Relaxed structures: NbMo2ReS8

Biaxial strain was applied to NbMo2ReS8 in the (0001) plane. Positive strain is tensile. The atoms and the rest of the lattice relaxed, so that the only stress is the imposed one.

NbMo2ReS8 (P3m1), spin-polarized, unstable to distortion according to a learned potential, relaxed in rev-vdW-DF2 (VASP):
{"group": "P3m1", "cell": {"a": 3.221, "c": 24.134}, "sites": [["Mo", "1a", 0, 0, 0.1271], ["Mo", "1c", "2/3", "1/3", 0.8742], ["Nb", "1a", 0, 0, 0.6217], ["Re", "1c", "2/3", "1/3", 0.3769], ["S", "1a", 0, 0, 0.3146], ["S", "1a", 0, 0, 0.44], ["S", "1a", 0, 0, 0.8099], ["S", "1a", 0, 0, 0.9385], ["S", "1c", "2/3", "1/3", 0.0627], ["S", "1c", "2/3", "1/3", 0.1913], ["S", "1c", "2/3", "1/3", 0.5551], ["S", "1c", "2/3", "1/3", 0.6878]]}

NbMo2ReS8 (P3m1), -3% biaxial strain in the (0001) plane, spin-polarized, relaxed in rev-vdW-DF2 (VASP):
{"group": "P3m1", "cell": {"a": 3.124, "c": 24.438}, "sites": [["Mo", "1a", 0, 0, 0.1267], ["Mo", "1c", "2/3", "1/3", 0.8737], ["Nb", "1a", 0, 0, 0.6221], ["Re", "1c", "2/3", "1/3", 0.3774], ["S", "1a", 0, 0, 0.3125], ["S", "1a", 0, 0, 0.4429], ["S", "1a", 0, 0, 0.8089], ["S", "1a", 0, 0, 0.9384], ["S", "1c", "2/3", "1/3", 0.0618], ["S", "1c", "2/3", "1/3", 0.1915], ["S", "1c", "2/3", "1/3", 0.5549], ["S", "1c", "2/3", "1/3", 0.6891]]}

NbMo2ReS8 (P3m1), -1.5% biaxial strain in the (0001) plane, spin-polarized, relaxed in rev-vdW-DF2 (VASP):
{"group": "P3m1", "cell": {"a": 3.172, "c": 24.255}, "sites": [["Mo", "1a", 0, 0, 0.1271], ["Mo", "1c", "2/3", "1/3", 0.8738], ["Nb", "1a", 0, 0, 0.6218], ["Re", "1c", "2/3", "1/3", 0.3773], ["S", "1a", 0, 0, 0.3138], ["S", "1a", 0, 0, 0.4414], ["S", "1a", 0, 0, 0.8091], ["S", "1a", 0, 0, 0.9384], ["S", "1c", "2/3", "1/3", 0.0624], ["S", "1c", "2/3", "1/3", 0.1917], ["S", "1c", "2/3", "1/3", 0.5548], ["S", "1c", "2/3", "1/3", 0.6883]]}

NbMo2ReS8 (P3m1), +1.5% biaxial strain in the (0001) plane, spin-polarized, relaxed in rev-vdW-DF2 (VASP):
{"group": "P3m1", "cell": {"a": 3.269, "c": 24.032}, "sites": [["Mo", "1a", 0, 0, 0.127], ["Mo", "1c", "2/3", "1/3", 0.8746], ["Nb", "1a", 0, 0, 0.6219], ["Re", "1c", "2/3", "1/3", 0.3765], ["S", "1a", 0, 0, 0.3151], ["S", "1a", 0, 0, 0.4386], ["S", "1a", 0, 0, 0.8106], ["S", "1a", 0, 0, 0.9385], ["S", "1c", "2/3", "1/3", 0.063], ["S", "1c", "2/3", "1/3", 0.1909], ["S", "1c", "2/3", "1/3", 0.5557], ["S", "1c", "2/3", "1/3", 0.6876]]}

NbMo2ReS8 (P3m1), +3% biaxial strain in the (0001) plane, spin-polarized, relaxed in rev-vdW-DF2 (VASP):
{"group": "P3m1", "cell": {"a": 3.317, "c": 23.933}, "sites": [["Mo", "1a", 0, 0, 0.127], ["Mo", "1c", "2/3", "1/3", 0.8749], ["Nb", "1a", 0, 0, 0.6221], ["Re", "1c", "2/3", "1/3", 0.376], ["S", "1a", 0, 0, 0.3154], ["S", "1a", 0, 0, 0.4374], ["S", "1a", 0, 0, 0.8113], ["S", "1a", 0, 0, 0.9384], ["S", "1c", "2/3", "1/3", 0.0633], ["S", "1c", "2/3", "1/3", 0.1905], ["S", "1c", "2/3", "1/3", 0.5563], ["S", "1c", "2/3", "1/3", 0.6874]]}

NbMo2ReS8 (P3m1), +3% biaxial strain in the (0001) plane, other dimensions held, spin-polarized, relaxed in rev-vdW-DF2 (VASP):
{"group": "P3m1", "cell": {"a": 3.317, "c": 24.133}, "sites": [["Mo", "1a", 0, 0, 0.127], ["Mo", "1c", "2/3", "1/3", 0.8747], ["Nb", "1a", 0, 0, 0.6219], ["Re", "1c", "2/3", "1/3", 0.3764], ["S", "1a", 0, 0, 0.3162], ["S", "1a", 0, 0, 0.4372], ["S", "1a", 0, 0, 0.8116], ["S", "1a", 0, 0, 0.9378], ["S", "1c", "2/3", "1/3", 0.0638], ["S", "1c", "2/3", "1/3", 0.19], ["S", "1c", "2/3", "1/3", 0.5566], ["S", "1c", "2/3", "1/3", 0.6867]]}
